Relaxed structures: TaNi3

Biaxial strain was applied to TaNi3 in the (001) plane. Positive strain is tensile. The atoms and the rest of the lattice relaxed, so that the only stress is the imposed one.

TaNi3 (I4/mmm), relaxed in BEEF-vdW (VASP):
{"group": "I4/mmm", "cell": {"a": 3.646, "c": 7.527}, "sites": [["Ni", "2b", 0, 0, 0.5], ["Ni", "4d", 0, 0.5, 0.25], ["Ta", "2a", 0, 0, 0]]}

TaNi3 (I4/mmm), relaxed in r2SCAN+SOC (our DFT code):
{"group": "I4/mmm", "cell": {"a": 3.599, "c": 7.412}, "sites": [["Ni", "2b", 0, 0, 0.5], ["Ni", "4d", 0, 0.5, 0.25], ["Ta", "2a", 0, 0, 0]]}

TaNi3 (I4/mmm), relaxed in HSE06 (our DFT code):
{"group": "I4/mmm", "cell": {"a": 3.589, "c": 7.421}, "sites": [["Ni", "2b", 0, 0, 0.5], ["Ni", "4d", 0, 0.5, 0.25], ["Ta", "2a", 0, 0, 0]]}

TaNi3 (I4/mmm), relaxed in HISS (our DFT code):
{"group": "I4/mmm", "cell": {"a": 3.572, "c": 7.387}, "sites": [["Ni", "2b", 0, 0, 0.5], ["Ni", "4d", 0, 0.5, 0.25], ["Ta", "2a", 0, 0, 0]]}

TaNi3 (I4/mmm), -1.2% biaxial strain in the (001) plane, relaxed in r2SCAN (our DFT code):
{"group": "I4/mmm", "cell": {"a": 3.556, "c": 7.502}, "sites": [["Ni", "2b", 0, 0, 0.5], ["Ni", "4d", 0, 0.5, 0.25], ["Ta", "2a", 0, 0, 0]]}

TaNi3 (I4/mmm), -1.2% biaxial strain in the (001) plane, relaxed in PBEsol (our DFT code):
{"group": "I4/mmm", "cell": {"a": 3.546, "c": 7.48}, "sites": [["Ni", "2b", 0, 0, 0.5], ["Ni", "4d", 0, 0.5, 0.25], ["Ta", "2a", 0, 0, 0]]}

TaNi3 (I4/mmm), -1.2% biaxial strain in the (001) plane, relaxed in BEEF-vdW (VASP):
{"group": "I4/mmm", "cell": {"a": 3.602, "c": 7.616}, "sites": [["Ni", "2b", 0, 0, 0.5], ["Ni", "4d", 0, 0.5, 0.25], ["Ta", "2a", 0, 0, 0]]}

TaNi3 (I4/mmm), -1.2% biaxial strain in the (001) plane, relaxed in r2SCAN+SOC (our DFT code):
{"group": "I4/mmm", "cell": {"a": 3.556, "c": 7.5}, "sites": [["Ni", "2b", 0, 0, 0.5], ["Ni", "4d", 0, 0.5, 0.25], ["Ta", "2a", 0, 0, 0]]}

TaNi3 (I4/mmm), -1.2% biaxial strain in the (001) plane, relaxed in HSE06 (our DFT code):
{"group": "I4/mmm", "cell": {"a": 3.546, "c": 7.509}, "sites": [["Ni", "2b", 0, 0, 0.5], ["Ni", "4d", 0, 0.5, 0.25], ["Ta", "2a", 0, 0, 0]]}

TaNi3 (I4/mmm), -2.4% biaxial strain in the (001) plane, relaxed in r2SCAN (our DFT code):
{"group": "I4/mmm", "cell": {"a": 3.513, "c": 7.592}, "sites": [["Ni", "2b", 0, 0, 0.5], ["Ni", "4d", 0, 0.5, 0.25], ["Ta", "2a", 0, 0, 0]]}

TaNi3 (I4/mmm), -2.4% biaxial strain in the (001) plane, relaxed in PBEsol (our DFT code):
{"group": "I4/mmm", "cell": {"a": 3.503, "c": 7.568}, "sites": [["Ni", "2b", 0, 0, 0.5], ["Ni", "4d", 0, 0.5, 0.25], ["Ta", "2a", 0, 0, 0]]}

TaNi3 (I4/mmm), -2.4% biaxial strain in the (001) plane, relaxed in BEEF-vdW (VASP):
{"group": "I4/mmm", "cell": {"a": 3.558, "c": 7.703}, "sites": [["Ni", "2b", 0, 0, 0.5], ["Ni", "4d", 0, 0.5, 0.25], ["Ta", "2a", 0, 0, 0]]}

TaNi3 (I4/mmm), -2.4% biaxial strain in the (001) plane, relaxed in r2SCAN+SOC (our DFT code):
{"group": "I4/mmm", "cell": {"a": 3.512, "c": 7.59}, "sites": [["Ni", "2b", 0, 0, 0.5], ["Ni", "4d", 0, 0.5, 0.25], ["Ta", "2a", 0, 0, 0]]}

TaNi3 (I4/mmm), -2.4% biaxial strain in the (001) plane, relaxed in HSE06 (our DFT code):
{"group": "I4/mmm", "cell": {"a": 3.503, "c": 7.596}, "sites": [["Ni", "2b", 0, 0, 0.5], ["Ni", "4d", 0, 0.5, 0.25], ["Ta", "2a", 0, 0, 0]]}

TaNi3 (I4/mmm), -3.6% biaxial strain in the (001) plane, relaxed in r2SCAN (our DFT code):
{"group": "I4/mmm", "cell": {"a": 3.47, "c": 7.685}, "sites": [["Ni", "2b", 0, 0, 0.5], ["Ni", "4d", 0, 0.5, 0.25], ["Ta", "2a", 0, 0, 0]]}

TaNi3 (I4/mmm), -3.6% biaxial strain in the (001) plane, relaxed in PBEsol (our DFT code):
{"group": "I4/mmm", "cell": {"a": 3.46, "c": 7.659}, "sites": [["Ni", "2b", 0, 0, 0.5], ["Ni", "4d", 0, 0.5, 0.25], ["Ta", "2a", 0, 0, 0]]}

TaNi3 (I4/mmm), -3.6% biaxial strain in the (001) plane, relaxed in BEEF-vdW (VASP):
{"group": "I4/mmm", "cell": {"a": 3.515, "c": 7.793}, "sites": [["Ni", "2b", 0, 0, 0.5], ["Ni", "4d", 0, 0.5, 0.25], ["Ta", "2a", 0, 0, 0]]}

TaNi3 (I4/mmm), -3.6% biaxial strain in the (001) plane, relaxed in r2SCAN+SOC (our DFT code):
{"group": "I4/mmm", "cell": {"a": 3.469, "c": 7.683}, "sites": [["Ni", "2b", 0, 0, 0.5], ["Ni", "4d", 0, 0.5, 0.25], ["Ta", "2a", 0, 0, 0]]}

TaNi3 (I4/mmm), -3.6% biaxial strain in the (001) plane, relaxed in HSE06 (our DFT code):
{"group": "I4/mmm", "cell": {"a": 3.46, "c": 7.679}, "sites": [["Ni", "2b", 0, 0, 0.5], ["Ni", "4d", 0, 0.5, 0.25], ["Ta", "2a", 0, 0, 0]]}

TaNi3 (I4/mmm), -3.6% biaxial strain in the (001) plane, relaxed in HISS (our DFT code):
{"group": "I4/mmm", "cell": {"a": 3.444, "c": 7.641}, "sites": [["Ni", "2b", 0, 0, 0.5], ["Ni", "4d", 0, 0.5, 0.25], ["Ta", "2a", 0, 0, 0]]}

TaNi3 (I4/mmm), -3.6% biaxial strain in the (001) plane, relaxed in LDA (SIESTA):
{"group": "I4/mmm", "cell": {"a": 3.424, "c": 7.593}, "sites": [["Ni", "2b", 0, 0, 0.5], ["Ni", "4d", 0, 0.5, 0.25], ["Ta", "2a", 0, 0, 0]]}

TaNi3 (I4/mmm), -3.6% biaxial strain in the (001) plane, other dimensions held, relaxed in r2SCAN (our DFT code):
{"group": "I4/mmm", "cell": {"a": 3.47, "c": 7.414}, "sites": [["Ni", "2b", 0, 0, 0.5], ["Ni", "4d", 0, 0.5, 0.25], ["Ta", "2a", 0, 0, 0]]}

TaNi3 (I4/mmm), -3.6% biaxial strain in the (001) plane, other dimensions held, relaxed in PBEsol (our DFT code):
{"group": "I4/mmm", "cell": {"a": 3.46, "c": 7.392}, "sites": [["Ni", "2b", 0, 0, 0.5], ["Ni", "4d", 0, 0.5, 0.25], ["Ta", "2a", 0, 0, 0]]}

TaNi3 (I4/mmm), -3.6% biaxial strain in the (001) plane, other dimensions held, relaxed in BEEF-vdW (VASP):
{"group": "I4/mmm", "cell": {"a": 3.515, "c": 7.527}, "sites": [["Ni", "2b", 0, 0, 0.5], ["Ni", "4d", 0, 0.5, 0.25], ["Ta", "2a", 0, 0, 0]]}

TaNi3 (I4/mmm), -3.6% biaxial strain in the (001) plane, other dimensions held, relaxed in r2SCAN+SOC (our DFT code):
{"group": "I4/mmm", "cell": {"a": 3.469, "c": 7.412}, "sites": [["Ni", "2b", 0, 0, 0.5], ["Ni", "4d", 0, 0.5, 0.25], ["Ta", "2a", 0, 0, 0]]}

TaNi3 (I4/mmm), -3.6% biaxial strain in the (001) plane, other dimensions held, relaxed in HSE06 (our DFT code):
{"group": "I4/mmm", "cell": {"a": 3.46, "c": 7.42}, "sites": [["Ni", "2b", 0, 0, 0.5], ["Ni", "4d", 0, 0.5, 0.25], ["Ta", "2a", 0, 0, 0]]}
